Relaxed structures: Ga3Al2N2P3

One point defect at a time was put into Ga3Al2N2P3: Ga vacancy (site 1 of 3); Ga vacancy (site 2 of 3). The perfect cell has 30 atoms. Its lattice was held, and the atoms relaxed.

Ga3Al2N2P3 (Cm), relaxed in r2SCAN+rVV10:
{"group": "Cm", "cell": {"a": 11.922, "b": 3.554, "c": 8.724, "beta": 120.43}, "sites": [["Al", "2a", 0.229, 0, 0.8529], ["Al", "2a", 0.3963, 0, 0.5511], ["Ga", "2a", 0.0804, 0.5, 0.4039], ["Ga", "2a", 0.314, 0.5, 0.2008], ["Ga", "2a", 0.4765, 0.5, 0.9849], ["N", "2a", 0.3031, 0.5, 0.9666], ["N", "2a", 0.3937, 0, 0.3316], ["P", "2a", 0.0034, 0, 0.7387], ["P", "2a", 0.0987, 0.5, 0.1518], ["P", "2a", 0.205, 0, 0.5676]]}

A neutral Ga vacancy (site 1 of 3) in Ga3Al2N2P3 (Cm), 30-atom cell, spin-polarized, relaxed in r2SCAN (doubtful: the result may have an error that comes from the set-up or the analysis):
29
Lattice="-5.9722 -5.343 0.0304 -5.9722 5.343 0.0304 4.3824 0 -7.5634" pbc="T T T"
P -1.075 -4.094 -6.481
P -1.075 4.094 -6.481
P -1.125 0 -6.381
Ga 1.248 0 -6.093
Ga -4.706 -1.743 -5.965
Ga -4.706 1.743 -5.965
N -4.328 -3.541 -5.039
N -4.328 3.541 -5.039
N -4.303 0 -4.933
Ga -2.39 -3.607 -4.553
Ga -2.39 3.607 -4.553
Ga -2.4 0 -4.457
Al -5.231 -3.567 -3.375
Al -5.231 3.567 -3.375
P -1.612 -1.81 -3.29
Al -5.268 0 -3.288
P -1.612 1.81 -3.29
P -7.676 0 -3.164
P -10.628 0 -1.95
P -4.776 -1.822 -1.931
P -4.776 1.822 -1.931
Al -2.565 -1.698 -1.066
Al -2.565 1.698 -1.066
Al -8.501 0 -0.962
N -2.385 0 -0.263
N -8.151 -1.813 -0.165
N -8.151 1.813 -0.165
Ga -6.183 -1.927 -0.092
Ga -6.183 1.927 -0.092

A neutral Ga vacancy (site 1 of 3) in Ga3Al2N2P3 (Cm), 30-atom cell, spin-polarized, relaxed in PBEsol (doubtful: the result may have an error that comes from the set-up or the analysis):
29
Lattice="-5.9635 -5.3337 0.0347 -5.9635 5.3337 0.0347 4.3815 0 -7.552" pbc="T T T"
P -1.075 -4.1 -6.51
P -1.075 4.1 -6.51
P -1.111 0 -6.369
Ga 1.256 0 -6.076
Ga -4.704 -1.745 -5.96
Ga -4.704 1.745 -5.96
N -4.313 -3.548 -5.03
N -4.313 3.548 -5.03
N -4.287 0 -4.945
Ga -2.375 -3.603 -4.574
Ga -2.375 3.603 -4.574
Ga -2.396 0 -4.447
Al -5.197 -3.629 -3.351
Al -5.197 3.629 -3.351
P -1.591 -1.818 -3.273
Al -5.255 0 -3.308
P -1.591 1.818 -3.273
P -7.63 0 -3.161
P -4.748 -1.833 -1.928
P -4.748 1.833 -1.928
P -10.781 0 -1.726
Al -2.536 -1.701 -1.048
Al -8.543 0 -0.985
Al -2.536 1.701 -1.048
N -2.363 0 -0.251
N -8.143 -1.813 -0.167
N -8.143 1.813 -0.167
Ga -6.176 -1.913 -0.091
Ga -6.176 1.913 -0.091

A neutral Ga vacancy (site 1 of 3) in Ga3Al2N2P3 (Cm), 30-atom cell, spin-polarized, relaxed in r2SCAN+rVV10 (doubtful: the result may have an error that comes from the set-up or the analysis):
29
Lattice="-5.9607 -5.3313 0.0327 -5.9607 5.3313 0.0327 4.377 0 -7.5467" pbc="T T T"
P -1.073 -4.084 -6.472
P -1.073 4.084 -6.472
P -1.118 0 -6.364
Ga 1.251 0 -6.077
Ga -4.698 -1.742 -5.949
Ga -4.698 1.742 -5.949
N -4.319 -3.536 -5.028
N -4.319 3.536 -5.028
N -4.297 0 -4.924
Ga -2.384 -3.598 -4.547
Ga -2.384 3.598 -4.547
Ga -2.397 0 -4.445
Al -5.218 -3.563 -3.364
Al -5.218 3.563 -3.364
P -1.607 -1.807 -3.281
Al -5.26 0 -3.28
P -1.607 1.807 -3.281
P -7.664 0 -3.153
P -4.762 -1.817 -1.925
P -10.619 0 -1.923
P -4.762 1.817 -1.925
Al -2.554 -1.697 -1.059
Al -2.554 1.697 -1.059
Al -8.486 0 -0.951
N -2.369 0 -0.258
N -8.135 -1.809 -0.161
N -8.135 1.809 -0.161
Ga -6.168 -1.923 -0.089
Ga -6.168 1.923 -0.089

A neutral Ga vacancy (site 2 of 3) in Ga3Al2N2P3 (Cm), 30-atom cell, spin-polarized, relaxed in r2SCAN (doubtful: the result may have an error that comes from the set-up or the analysis):
29
Lattice="-5.9722 -5.343 0.0304 -5.9722 5.343 0.0304 4.3824 0 -7.5634" pbc="T T T"
P -1.086 -3.55 -6.409
P -1.086 -0.012 -6.409
P -0.885 3.562 -6.307
Ga 1.278 -0.054 -6.016
Ga -4.694 1.835 -5.985
N -4.329 3.562 -5.014
N -4.275 -3.922 -4.877
N -4.275 0.36 -4.877
Ga -2.467 -3.575 -4.556
Ga -2.467 0.013 -4.556
Ga -2.409 3.562 -4.579
Al -5.261 -3.6 -3.392
Al -5.261 0.038 -3.392
Al -5.243 3.562 -3.37
P -1.63 -1.781 -3.286
P -7.592 -0.014 -3.217
P -1.62 1.795 -3.248
P -4.736 -1.781 -1.974
P -4.829 1.804 -1.856
P -10.801 -0.023 -1.826
Al -2.567 -1.781 -1.103
Al -2.608 1.796 -1.051
Al -8.58 -0.015 -1.021
N -8.065 -1.781 -0.526
Ga -6.207 -1.781 -0.172
N -2.224 -0.018 -0.247
N -8.196 1.799 -0.216
Ga -0.257 -0.082 -0.034
Ga -6.229 1.863 -0.004

A neutral Ga vacancy (site 2 of 3) in Ga3Al2N2P3 (Cm), 30-atom cell, spin-polarized, relaxed in PBEsol (doubtful):
29
Lattice="-5.9635 -5.3337 0.0347 -5.9635 5.3337 0.0347 4.3815 0 -7.552" pbc="T T T"
P -1.072 -3.535 -6.399
P -1.072 -0.021 -6.399
P -0.826 3.556 -6.276
Ga 1.283 -0.058 -6.01
Ga -4.681 1.835 -5.975
N -4.31 3.556 -5.012
N -4.271 -3.902 -4.889
N -4.271 0.347 -4.889
Ga -2.462 -3.571 -4.553
Ga -2.462 0.015 -4.553
Ga -2.397 3.556 -4.577
Al -5.263 -3.588 -3.403
Al -5.263 0.032 -3.403
Al -5.224 3.556 -3.366
P -1.621 -1.778 -3.276
P -7.59 -0.009 -3.195
P -1.627 1.787 -3.23
P -4.731 -1.778 -1.971
P -10.785 -0.014 -1.811
P -4.821 1.792 -1.846
Al -2.558 -1.778 -1.093
Al -8.564 -0.031 -0.983
Al -2.601 1.809 -1.018
N -8.077 -1.778 -0.483
Ga -6.223 -1.778 -0.184
N -2.218 -0.02 -0.242
N -8.182 1.798 -0.208
Ga -0.255 -0.091 -0.026
Ga -6.219 1.869 0.008

A neutral Ga vacancy (site 2 of 3) in Ga3Al2N2P3 (Cm), 30-atom cell, spin-polarized, relaxed in r2SCAN+rVV10 (doubtful: the result may have an error that comes from the set-up or the analysis):
29
Lattice="-5.9607 -5.3313 0.0327 -5.9607 5.3313 0.0327 4.377 0 -7.5467" pbc="T T T"
P -1.08 -3.541 -6.392
P -1.08 -0.013 -6.392
P -0.858 3.554 -6.285
Ga 1.278 -0.055 -6.003
Ga -4.683 1.832 -5.97
N -4.315 3.554 -5.004
N -4.269 -3.902 -4.877
N -4.269 0.348 -4.877
Ga -2.4 3.554 -4.57
Ga -2.463 -3.564 -4.545
Ga -2.463 0.01 -4.545
Al -5.255 -3.587 -3.391
Al -5.255 0.032 -3.391
Al -5.227 3.554 -3.361
P -1.622 -1.777 -3.275
P -7.582 -0.012 -3.203
P -1.621 1.79 -3.236
P -4.728 -1.777 -1.967
P -4.819 1.794 -1.851
P -10.779 -0.017 -1.818
Al -2.561 -1.777 -1.097
Al -8.565 -0.014 -1.004
Al -2.604 1.791 -1.037
N -8.056 -1.777 -0.509
Ga -6.198 -1.777 -0.169
N -2.217 -0.021 -0.244
N -8.177 1.798 -0.211
Ga -0.253 -0.086 -0.031
Ga -6.213 1.863 0.002
